BaTaP2 (R-3m)

This crystal was modelled from BaHfAs2 (R-3m) by replacing As by P, then replacing Hf by Ta.

Our DFT code relaxed the cell in r2SCAN, with our DFT code's soft PAW datasets, plane waves to 500 eV, Gaussian smearing of 0.1 eV. That geometry also served for the hybrid HSE06 (our DFT code) and RPA@r2SCAN (VASP). A copy was also relaxed with PBEsol (our DFT code).

Computing times, on virtual CPUs of a shared AMD EPYC server
Method | k-points | One run
r2SCAN (our DFT code) | 10×10×5 | 55 s on 1 CPU
r2SCAN (VASP) | 10×10×5 | not given
PBEsol (our DFT code) | 10×10×5 | 40 s on 1 CPU
r2SCAN+SOC (our DFT code) | 10×10×5 | 80 s on 1 CPU
SCAN+rVV10 (VASP) | 10×10×5 | not given
HSE06 (our DFT code) | 8×8×4 | 64 s on 2 CPUs
RPA@r2SCAN (VASP) | n/a | not given
One run is the wall time to compute the 4-atom cell from scratch, at fixed geometry with those k-points, plus any analysis of its bands, orbitals and charges, which differs between methods. The RPA's time for a cell covers about twenty starts of its program, on the primitive cell and several k-meshes, which count as one run.

The formation energy's elemental references include orthorhombic P. The RPA's numerical error is about 5 meV per atom in a crystal with a clear gap and 15 in one without, or at times three times that, so it doesn't resolve smaller differences. The Fermi velocity is from interpolated bands, which at times puts it 10 to 20% too low. HSE06 tends to make a metal's bands too wide and its moments too large, so a GGA is often nearer to measurement. The density of states is a broadened average over interpolated bands, and can be 20% or more from the value at the Fermi level itself.

Property | Method and value
Formation energy (eV/atom) | r2SCAN gives −0.918, PBEsol gives −0.831, RPA@r2SCAN gives −0.861
Volume per atom (Å³) | r2SCAN gives 22.40, PBEsol gives 21.54
Bulk modulus (GPa) | PBEsol gives 93
Density of states at E_F (states/eV per atom) | r2SCAN gives 0.55, HSE06 gives 0.48, PBEsol gives 0.55
Shear modulus (GPa) | PBEsol gives 53
Debye temperature from elasticity (K) | PBEsol gives 321
Highest phonon at Γ (cm⁻¹) | PBEsol gives 357
Mean Fermi velocity (10⁵ m/s) | r2SCAN gives 4.3, HSE06 gives 5.0, PBEsol gives 4.3

It has no band gap in r2SCAN, and the states at the Fermi level are mainly Ta d. It has none in HSE06 either.

At 0 K, PBEsol finds no imaginary vibration at the zone centre.

Trigonal, R-3m (No. 166, hexagonal axes), with a = 3.789 Å, c = 21.624 Å
P 6c (0, 0, 0.2302)
Ba 3a (0, 0, 0)
Ta 3b (0, 0, 1/2)